Relaxed structures: Ge2Si3

In Ge2Si3, every Si atom was replaced by C or Sn. Each began in the structure of Ge2Si3, and the atoms and the lattice relaxed within its symmetry.

Ge2Si3 (R3m), relaxed in optPBE-vdW (VASP):
{"group": "R3m", "cell": {"a": 3.95, "c": 48.367}, "sites": [["Ge", "3a", 0, 0, 0.0495], ["Ge", "3a", 0, 0, 0.3001], ["Ge", "3a", 0, 0, 0.4499], ["Ge", "3a", 0, 0, 0.8504], ["Si", "3a", 0, 0, 0.0997], ["Si", "3a", 0, 0, 0.2497], ["Si", "3a", 0, 0, 0.5002], ["Si", "3a", 0, 0, 0.6504], ["Si", "3a", 0, 0, 0.6993], ["Si", "3a", 0, 0, 0.9008]]}

Ge2Si3 (R3m), relaxed in HSEsol (our DFT code):
{"group": "R3m", "cell": {"a": 3.886, "c": 47.565}, "sites": [["Ge", "3a", 0, 0, 0.0496], ["Ge", "3a", 0, 0, 0.3001], ["Ge", "3a", 0, 0, 0.4499], ["Ge", "3a", 0, 0, 0.8503], ["Si", "3a", 0, 0, 0.0998], ["Si", "3a", 0, 0, 0.2498], ["Si", "3a", 0, 0, 0.5001], ["Si", "3a", 0, 0, 0.6503], ["Si", "3a", 0, 0, 0.6994], ["Si", "3a", 0, 0, 0.9006]]}

Ge2Si3 (R3m), relaxed in LDA (CP2K):
{"group": "R3m", "cell": {"a": 3.863, "c": 47.287}, "sites": [["Ge", "3a", 0, 0, 0.1497], ["Ge", "3a", 0, 0, 0.5501], ["Ge", "3a", 0, 0, 0.6999], ["Ge", "3a", 0, 0, 0.9504], ["Si", "3a", 0, 0, 0.0994], ["Si", "3a", 0, 0, 0.3006], ["Si", "3a", 0, 0, 0.3497], ["Si", "3a", 0, 0, 0.4999], ["Si", "3a", 0, 0, 0.7502], ["Si", "3a", 0, 0, 0.9002]]}

Ge2C3 (R3m), unstable to distortion according to a learned potential, relaxed in r2SCAN (our DFT code):
{"group": "R3m", "cell": {"a": 3.129, "c": 38.251}, "sites": [["C", "3a", 0, 0, 0.0965], ["C", "3a", 0, 0, 0.3054], ["C", "3a", 0, 0, 0.3466], ["C", "3a", 0, 0, 0.4991], ["C", "3a", 0, 0, 0.75], ["C", "3a", 0, 0, 0.9019], ["Ge", "3a", 0, 0, 0.1479], ["Ge", "3a", 0, 0, 0.5506], ["Ge", "3a", 0, 0, 0.6987], ["Ge", "3a", 0, 0, 0.9533]]}

Ge2C3 (R3m), unstable to distortion according to a learned potential, relaxed in PBEsol (our DFT code):
{"group": "R3m", "cell": {"a": 3.121, "c": 38.241}, "sites": [["C", "3a", 0, 0, 0.098], ["C", "3a", 0, 0, 0.2498], ["C", "3a", 0, 0, 0.5009], ["C", "3a", 0, 0, 0.6535], ["C", "3a", 0, 0, 0.6943], ["C", "3a", 0, 0, 0.9037], ["Ge", "3a", 0, 0, 0.0467], ["Ge", "3a", 0, 0, 0.3012], ["Ge", "3a", 0, 0, 0.4495], ["Ge", "3a", 0, 0, 0.8522]]}

Ge2C3 (R3m), unstable to distortion according to a learned potential, relaxed in optPBE-vdW (VASP):
{"group": "R3m", "cell": {"a": 3.162, "c": 38.64}, "sites": [["C", "3a", 0, 0, 0.098], ["C", "3a", 0, 0, 0.25], ["C", "3a", 0, 0, 0.5009], ["C", "3a", 0, 0, 0.6535], ["C", "3a", 0, 0, 0.6944], ["C", "3a", 0, 0, 0.9036], ["Ge", "3a", 0, 0, 0.0466], ["Ge", "3a", 0, 0, 0.3014], ["Ge", "3a", 0, 0, 0.4494], ["Ge", "3a", 0, 0, 0.8521]]}

Ge2C3 (R3m), unstable to distortion according to a learned potential, relaxed in HSE06 (our DFT code):
{"group": "R3m", "cell": {"a": 3.117, "c": 38.211}, "sites": [["C", "3a", 0, 0, 0.0964], ["C", "3a", 0, 0, 0.3055], ["C", "3a", 0, 0, 0.3466], ["C", "3a", 0, 0, 0.4991], ["C", "3a", 0, 0, 0.75], ["C", "3a", 0, 0, 0.902], ["Ge", "3a", 0, 0, 0.1479], ["Ge", "3a", 0, 0, 0.5506], ["Ge", "3a", 0, 0, 0.6985], ["Ge", "3a", 0, 0, 0.9534]]}

Ge2C3 (R3m), unstable to distortion according to a learned potential, relaxed in HSEsol (our DFT code):
{"group": "R3m", "cell": {"a": 3.099, "c": 38.014}, "sites": [["C", "3a", 0, 0, 0.0964], ["C", "3a", 0, 0, 0.3055], ["C", "3a", 0, 0, 0.3466], ["C", "3a", 0, 0, 0.4991], ["C", "3a", 0, 0, 0.75], ["C", "3a", 0, 0, 0.902], ["Ge", "3a", 0, 0, 0.1479], ["Ge", "3a", 0, 0, 0.5506], ["Ge", "3a", 0, 0, 0.6986], ["Ge", "3a", 0, 0, 0.9534]]}

Ge2C3 (R3m), unstable to distortion according to a learned potential, relaxed in LDA (CP2K):
{"group": "R3m", "cell": {"a": 3.079, "c": 37.749}, "sites": [["C", "3a", 0, 0, 0.0981], ["C", "3a", 0, 0, 0.2499], ["C", "3a", 0, 0, 0.501], ["C", "3a", 0, 0, 0.6533], ["C", "3a", 0, 0, 0.6946], ["C", "3a", 0, 0, 0.9036], ["Ge", "3a", 0, 0, 0.0467], ["Ge", "3a", 0, 0, 0.3013], ["Ge", "3a", 0, 0, 0.4495], ["Ge", "3a", 0, 0, 0.8521]]}

Ge2Sn3 (R3m), relaxed in r2SCAN (our DFT code):
{"group": "R3m", "cell": {"a": 4.404, "c": 53.842}, "sites": [["Ge", "3a", 0, 0, 0.0515], ["Ge", "3a", 0, 0, 0.3002], ["Ge", "3a", 0, 0, 0.4498], ["Ge", "3a", 0, 0, 0.8483], ["Sn", "3a", 0, 0, 0.1009], ["Sn", "3a", 0, 0, 0.2511], ["Sn", "3a", 0, 0, 0.4992], ["Sn", "3a", 0, 0, 0.6493], ["Sn", "3a", 0, 0, 0.7023], ["Sn", "3a", 0, 0, 0.8974]]}

Ge2Sn3 (R3m), relaxed in PBEsol (our DFT code):
{"group": "R3m", "cell": {"a": 4.392, "c": 53.675}, "sites": [["Ge", "3a", 0, 0, 0.0514], ["Ge", "3a", 0, 0, 0.3004], ["Ge", "3a", 0, 0, 0.4498], ["Ge", "3a", 0, 0, 0.8482], ["Sn", "3a", 0, 0, 0.1009], ["Sn", "3a", 0, 0, 0.2512], ["Sn", "3a", 0, 0, 0.4992], ["Sn", "3a", 0, 0, 0.6494], ["Sn", "3a", 0, 0, 0.7023], ["Sn", "3a", 0, 0, 0.8974]]}

Ge2Sn3 (R3m), relaxed in optPBE-vdW (VASP):
{"group": "R3m", "cell": {"a": 4.48, "c": 54.764}, "sites": [["Ge", "3a", 0, 0, 0.1518], ["Ge", "3a", 0, 0, 0.5502], ["Ge", "3a", 0, 0, 0.6997], ["Ge", "3a", 0, 0, 0.9486], ["Sn", "3a", 0, 0, 0.1026], ["Sn", "3a", 0, 0, 0.2976], ["Sn", "3a", 0, 0, 0.3506], ["Sn", "3a", 0, 0, 0.5008], ["Sn", "3a", 0, 0, 0.7489], ["Sn", "3a", 0, 0, 0.8991]]}

Ge2Sn3 (R3m), relaxed in HSE06 (our DFT code):
{"group": "R3m", "cell": {"a": 4.388, "c": 54.015}, "sites": [["Ge", "3a", 0, 0, 0.0514], ["Ge", "3a", 0, 0, 0.2999], ["Ge", "3a", 0, 0, 0.4501], ["Ge", "3a", 0, 0, 0.8488], ["Sn", "3a", 0, 0, 0.1006], ["Sn", "3a", 0, 0, 0.2508], ["Sn", "3a", 0, 0, 0.4994], ["Sn", "3a", 0, 0, 0.6491], ["Sn", "3a", 0, 0, 0.7018], ["Sn", "3a", 0, 0, 0.8979]]}

Ge2Sn3 (R3m), relaxed in HSEsol (our DFT code):
{"group": "R3m", "cell": {"a": 4.346, "c": 53.452}, "sites": [["Ge", "3a", 0, 0, 0.1513], ["Ge", "3a", 0, 0, 0.5499], ["Ge", "3a", 0, 0, 0.7001], ["Ge", "3a", 0, 0, 0.9486], ["Sn", "3a", 0, 0, 0.1022], ["Sn", "3a", 0, 0, 0.2981], ["Sn", "3a", 0, 0, 0.3508], ["Sn", "3a", 0, 0, 0.5006], ["Sn", "3a", 0, 0, 0.7492], ["Sn", "3a", 0, 0, 0.8993]]}

Ge2Sn3 (R3m), relaxed in LDA (CP2K):
{"group": "R3m", "cell": {"a": 4.318, "c": 52.819}, "sites": [["Ge", "3a", 0, 0, 0.1516], ["Ge", "3a", 0, 0, 0.5502], ["Ge", "3a", 0, 0, 0.6999], ["Ge", "3a", 0, 0, 0.9486], ["Sn", "3a", 0, 0, 0.1023], ["Sn", "3a", 0, 0, 0.2978], ["Sn", "3a", 0, 0, 0.3505], ["Sn", "3a", 0, 0, 0.5008], ["Sn", "3a", 0, 0, 0.7491], ["Sn", "3a", 0, 0, 0.8992]]}
